Computed properties of Ag4AlGa (P21/m)

This crystal was derived from Ag2Al (Pmmn) by making a 2 + 2 superlattice of Al and Ga (010) planes.

Method
We optimised the atoms and lattice with plane-wave r2SCAN in VASP, keeping the symmetry. For comparison we relaxed it with PBEsol (VASP) and the machine-learned potential PET-OMat-S.

Computing times, on virtual CPUs of a shared AMD EPYC server
Method | k-points | One run
r2SCAN (VASP) | 11×4×4 | 3.2 min on 8 CPUs
PBEsol (VASP) | 11×4×4 | 3.9 min on 2 CPUs
PET-OMat-S | n/a | under 1 s on 1 CPU
One run is the wall time to compute the 12-atom cell from scratch, at fixed geometry with those k-points, plus any analysis of its bands, orbitals and charges, which differs between methods.

Optical values are for the mean permittivity over polarisations, from direct transitions, broadened by 0.1 eV or more, and lack excitons, local fields and phonons. They have a k-mesh of their own (16×6×6), which can leave them a few per cent off. Free electrons have Gaussian fillings of 0.2 eV here, and an assumed damping of 0.1 eV. In tests on known metals, the reflectance of orange or red light was typically 5 points off, but up to 30 in coloured ones such as copper and gold. In tests on known crystals, the index and extinction at 193 nm were typically 0.1 off, and at times 0.6. The density of states is a broadened average over interpolated bands, and can be 20% or more from the value at the Fermi level itself.

Structure
{"space_group": "P21/m (No. 11)", "abc_angstrom": [8.037, 2.954, 8.513], "angles": [90, 90.56, 90], "sites": [["Ga", "2e", 0.3681, 0.25, 0.5906], ["Al", "2e", 0.1247, 0.75, 0.4126], ["Ag", "2e", 0.6239, 0.75, 0.086], ["Ag", "2e", 0.1283, 0.75, 0.0831], ["Ag", "2e", 0.3729, 0.25, 0.2659], ["Ag", "2e", 0.8836, 0.25, 0.2613]]}

Properties
Property | Method and value
Formation energy (eV/atom) | r2SCAN gives −0.007, PBEsol gives −0.056, PET-OMat-S gives −0.038
Volume per atom (Å³) | r2SCAN gives 16.84, PBEsol gives 16.40, PET-OMat-S gives 17.46
Reflectance at 589 nm (%) | r2SCAN gives 69.7, PBEsol gives 72.1
Refractive index at 589 nm | r2SCAN gives 2.20, PBEsol gives 2.05
Extinction coefficient at 193 nm | r2SCAN gives 1.54, PBEsol gives 1.58
Bulk modulus (GPa) | PET-OMat-S gives 79
Density of states within 0.4 eV of E_F (states/eV per atom) | r2SCAN gives 0.26, PBEsol gives 0.28

It has no band gap in r2SCAN.

Stability
At 0 K, PET-OMat-S finds no imaginary vibration in a supercell of 48 atoms.